Relaxed structures: Ba3Ti2S7

Hydrostatic pressure was applied to Ba3Ti2S7. The atoms and the lattice relaxed at each pressure.

Ba3Ti2S7 (I4/mmm), relaxed in PBEsol (our DFT code):
{"group": "I4/mmm", "cell": {"a": 4.732, "c": 24.962}, "sites": [["Ba", "2a", 0, 0, 0], ["Ba", "4e", 0, 0, 0.181], ["S", "2b", 0, 0, 0.5], ["S", "4e", 0, 0, 0.305], ["S", "8g", 0, 0.5, 0.095], ["Ti", "4e", 0, 0, 0.4013]]}

Ba3Ti2S7 (I4/mmm), relaxed in optPBE-vdW (VASP):
{"group": "I4/mmm", "cell": {"a": 4.814, "c": 25.452}, "sites": [["Ba", "2a", 0, 0, 0], ["Ba", "4e", 0, 0, 0.1813], ["S", "2b", 0, 0, 0.5], ["S", "4e", 0, 0, 0.3052], ["S", "8g", 0, 0.5, 0.0951], ["Ti", "4e", 0, 0, 0.4012]]}

Ba3Ti2S7 (I4/mmm), relaxed in HISS (our DFT code):
{"group": "I4/mmm", "cell": {"a": 4.768, "c": 25.132}, "sites": [["Ba", "2a", 0, 0, 0], ["Ba", "4e", 0, 0, 0.1812], ["S", "2b", 0, 0, 0.5], ["S", "4e", 0, 0, 0.3065], ["S", "8g", 0, 0.5, 0.0951], ["Ti", "4e", 0, 0, 0.4015]]}

Ba3Ti2S7 (I4/mmm), at 0.5 GPa, relaxed in PBEsol (our DFT code):
{"group": "I4/mmm", "cell": {"a": 4.72, "c": 24.901}, "sites": [["Ba", "2a", 0, 0, 0], ["Ba", "4e", 0, 0, 0.1811], ["S", "2b", 0, 0, 0.5], ["S", "4e", 0, 0, 0.3048], ["S", "8g", 0, 0.5, 0.095], ["Ti", "4e", 0, 0, 0.4013]]}

Ba3Ti2S7 (I4/mmm), at 0.5 GPa, relaxed in optPBE-vdW (VASP):
{"group": "I4/mmm", "cell": {"a": 4.802, "c": 25.386}, "sites": [["Ba", "2a", 0, 0, 0], ["Ba", "4e", 0, 0, 0.1814], ["S", "2b", 0, 0, 0.5], ["S", "4e", 0, 0, 0.305], ["S", "8g", 0, 0.5, 0.0952], ["Ti", "4e", 0, 0, 0.4012]]}

Ba3Ti2S7 (I4/mmm), at 0.5 GPa, relaxed in r2SCAN (our DFT code):
{"group": "I4/mmm", "cell": {"a": 4.784, "c": 25.275}, "sites": [["Ba", "2a", 0, 0, 0], ["Ba", "4e", 0, 0, 0.1814], ["S", "2b", 0, 0, 0.5], ["S", "4e", 0, 0, 0.3056], ["S", "8g", 0, 0.5, 0.0952], ["Ti", "4e", 0, 0, 0.4014]]}

Ba3Ti2S7 (I4/mmm), at 0.5 GPa, relaxed in HSE06 (our DFT code):
{"group": "I4/mmm", "cell": {"a": 4.768, "c": 25.138}, "sites": [["Ba", "2a", 0, 0, 0], ["Ba", "4e", 0, 0, 0.1811], ["S", "2b", 0, 0, 0.5], ["S", "4e", 0, 0, 0.306], ["S", "8g", 0, 0.5, 0.0951], ["Ti", "4e", 0, 0, 0.4014]]}

Ba3Ti2S7 (I4/mmm), at 0.5 GPa, relaxed in HISS (our DFT code):
{"group": "I4/mmm", "cell": {"a": 4.757, "c": 25.072}, "sites": [["Ba", "2a", 0, 0, 0], ["Ba", "4e", 0, 0, 0.1813], ["S", "2b", 0, 0, 0.5], ["S", "4e", 0, 0, 0.3063], ["S", "8g", 0, 0.5, 0.0951], ["Ti", "4e", 0, 0, 0.4015]]}

Ba3Ti2S7 (I4/mmm), at 0.5 GPa, relaxed in optB88-vdW (CP2K):
{"group": "I4/mmm", "cell": {"a": 4.799, "c": 25.487}, "sites": [["Ba", "2a", 0, 0, 0], ["Ba", "4e", 0, 0, 0.182], ["S", "2b", 0, 0, 0.5], ["S", "4e", 0, 0, 0.3057], ["S", "8g", 0, 0.5, 0.0949], ["Ti", "4e", 0, 0, 0.4017]]}

Ba3Ti2S7 (I4/mmm), at 1 GPa, relaxed in PBEsol (our DFT code):
{"group": "I4/mmm", "cell": {"a": 4.709, "c": 24.841}, "sites": [["Ba", "2a", 0, 0, 0], ["Ba", "4e", 0, 0, 0.1812], ["S", "2b", 0, 0, 0.5], ["S", "4e", 0, 0, 0.3047], ["S", "8g", 0, 0.5, 0.095], ["Ti", "4e", 0, 0, 0.4012]]}

Ba3Ti2S7 (I4/mmm), at 1 GPa, relaxed in optPBE-vdW (VASP):
{"group": "I4/mmm", "cell": {"a": 4.791, "c": 25.319}, "sites": [["Ba", "2a", 0, 0, 0], ["Ba", "4e", 0, 0, 0.1815], ["S", "2b", 0, 0, 0.5], ["S", "4e", 0, 0, 0.3048], ["S", "8g", 0, 0.5, 0.0952], ["Ti", "4e", 0, 0, 0.4011]]}

Ba3Ti2S7 (I4/mmm), at 1 GPa, relaxed in r2SCAN (our DFT code):
{"group": "I4/mmm", "cell": {"a": 4.773, "c": 25.211}, "sites": [["Ba", "2a", 0, 0, 0], ["Ba", "4e", 0, 0, 0.1815], ["S", "2b", 0, 0, 0.5], ["S", "4e", 0, 0, 0.3054], ["S", "8g", 0, 0.5, 0.0952], ["Ti", "4e", 0, 0, 0.4014]]}

Ba3Ti2S7 (I4/mmm), at 1 GPa, relaxed in HSE06 (our DFT code):
{"group": "I4/mmm", "cell": {"a": 4.757, "c": 25.074}, "sites": [["Ba", "2a", 0, 0, 0], ["Ba", "4e", 0, 0, 0.1812], ["S", "2b", 0, 0, 0.5], ["S", "4e", 0, 0, 0.3058], ["S", "8g", 0, 0.5, 0.0952], ["Ti", "4e", 0, 0, 0.4013]]}

Ba3Ti2S7 (I4/mmm), at 1 GPa, relaxed in HISS (our DFT code):
{"group": "I4/mmm", "cell": {"a": 4.747, "c": 25.012}, "sites": [["Ba", "2a", 0, 0, 0], ["Ba", "4e", 0, 0, 0.1814], ["S", "2b", 0, 0, 0.5], ["S", "4e", 0, 0, 0.3061], ["S", "8g", 0, 0.5, 0.0952], ["Ti", "4e", 0, 0, 0.4015]]}

Ba3Ti2S7 (I4/mmm), at 1 GPa, relaxed in optB88-vdW (CP2K):
{"group": "I4/mmm", "cell": {"a": 4.788, "c": 25.423}, "sites": [["Ba", "2a", 0, 0, 0], ["Ba", "4e", 0, 0, 0.1821], ["S", "2b", 0, 0, 0.5], ["S", "4e", 0, 0, 0.3055], ["S", "8g", 0, 0.5, 0.0949], ["Ti", "4e", 0, 0, 0.4016]]}

Ba3Ti2S7 (I4/mmm), at 2 GPa, relaxed in PBEsol (our DFT code):
{"group": "I4/mmm", "cell": {"a": 4.689, "c": 24.726}, "sites": [["Ba", "2a", 0, 0, 0], ["Ba", "4e", 0, 0, 0.1813], ["S", "2b", 0, 0, 0.5], ["S", "4e", 0, 0, 0.3043], ["S", "8g", 0, 0.5, 0.095], ["Ti", "4e", 0, 0, 0.4012]]}

Ba3Ti2S7 (I4/mmm), at 2 GPa, relaxed in optPBE-vdW (VASP):
{"group": "I4/mmm", "cell": {"a": 4.768, "c": 25.192}, "sites": [["Ba", "2a", 0, 0, 0], ["Ba", "4e", 0, 0, 0.1817], ["S", "2b", 0, 0, 0.5], ["S", "4e", 0, 0, 0.3045], ["S", "8g", 0, 0.5, 0.0951], ["Ti", "4e", 0, 0, 0.401]]}

Ba3Ti2S7 (I4/mmm), at 2 GPa, relaxed in r2SCAN (our DFT code):
{"group": "I4/mmm", "cell": {"a": 4.752, "c": 25.093}, "sites": [["Ba", "2a", 0, 0, 0], ["Ba", "4e", 0, 0, 0.1817], ["S", "2b", 0, 0, 0.5], ["S", "4e", 0, 0, 0.3051], ["S", "8g", 0, 0.5, 0.0952], ["Ti", "4e", 0, 0, 0.4013]]}

Ba3Ti2S7 (I4/mmm), at 2 GPa, relaxed in HSE06 (our DFT code):
{"group": "I4/mmm", "cell": {"a": 4.736, "c": 24.954}, "sites": [["Ba", "2a", 0, 0, 0], ["Ba", "4e", 0, 0, 0.1814], ["S", "2b", 0, 0, 0.5], ["S", "4e", 0, 0, 0.3054], ["S", "8g", 0, 0.5, 0.0952], ["Ti", "4e", 0, 0, 0.4012]]}

Ba3Ti2S7 (I4/mmm), at 2 GPa, relaxed in HISS (our DFT code):
{"group": "I4/mmm", "cell": {"a": 4.727, "c": 24.9}, "sites": [["Ba", "2a", 0, 0, 0], ["Ba", "4e", 0, 0, 0.1816], ["S", "2b", 0, 0, 0.5], ["S", "4e", 0, 0, 0.3057], ["S", "8g", 0, 0.5, 0.0952], ["Ti", "4e", 0, 0, 0.4014]]}

Ba3Ti2S7 (I4/mmm), at 2 GPa, relaxed in optB88-vdW (CP2K):
{"group": "I4/mmm", "cell": {"a": 4.766, "c": 25.303}, "sites": [["Ba", "2a", 0, 0, 0], ["Ba", "4e", 0, 0, 0.1823], ["S", "2b", 0, 0, 0.5], ["S", "4e", 0, 0, 0.3052], ["S", "8g", 0, 0.5, 0.0949], ["Ti", "4e", 0, 0, 0.4016]]}
